Orthorhombic PdNiGaAs from first principles

The starting structure is that of NiGe (Pnma), with Ge replaced by equal parts of Ga and As and half of the Ni replaced by Pd in one ordered arrangement.

r2SCAN: meta-GGA DFT (our DFT code), gave the structure
MACE-MPA-0: machine-learned potential, relaxed for itself

Computing times, on virtual CPUs of a shared Intel Xeon (Granite Rapids) server
Method | k-points | One run
r2SCAN (our DFT code) | 10×6×6 | 2.5 min on 4 CPUs
r2SCAN (VASP) | 10×6×6 | not given
r2SCAN+rVV10 (our DFT code) | 10×6×6 | 6.2 min on 1 CPU
MACE-MPA-0 | n/a | under 1 s on 1 CPU
One run is the wall time to compute the 8-atom cell from scratch, at fixed geometry with those k-points, plus any analysis of its bands, orbitals and charges, which differs between methods.

The properties listed below are for a state with no moment on Ni. The density of states is a broadened average over interpolated bands, and can be 20% or more from the value at the Fermi level itself.

Formation energy (eV/atom): r2SCAN gives −0.402, MACE-MPA-0 gives −0.385
Volume per atom (Å³): r2SCAN gives 14.90, MACE-MPA-0 gives 15.29
Bulk modulus (GPa): MACE-MPA-0 gives 103
Density of states at E_F (states/eV per atom): r2SCAN gives 0.30

It has no band gap in r2SCAN.

At 0 K, MACE-MPA-0 finds no imaginary vibration in a supercell of 64 atoms.

The crystal is orthorhombic (Pmn21). Its primitive cell in fractional coordinates:
a, b, c = 3.48, 5.653, 6.061 Å; α, β, γ = 90°, 90°, 90°
Ni 0.5 0.2673 0.3142
Ni 0 0.7327 0.8142
Ga 0.5 0.0426 0.909
Ga 0 0.9574 0.409
As 0 0.4172 0.0848
As 0.5 0.5828 0.5848
Pd 0 0.2582 0.6921
Pd 0.5 0.7418 0.1921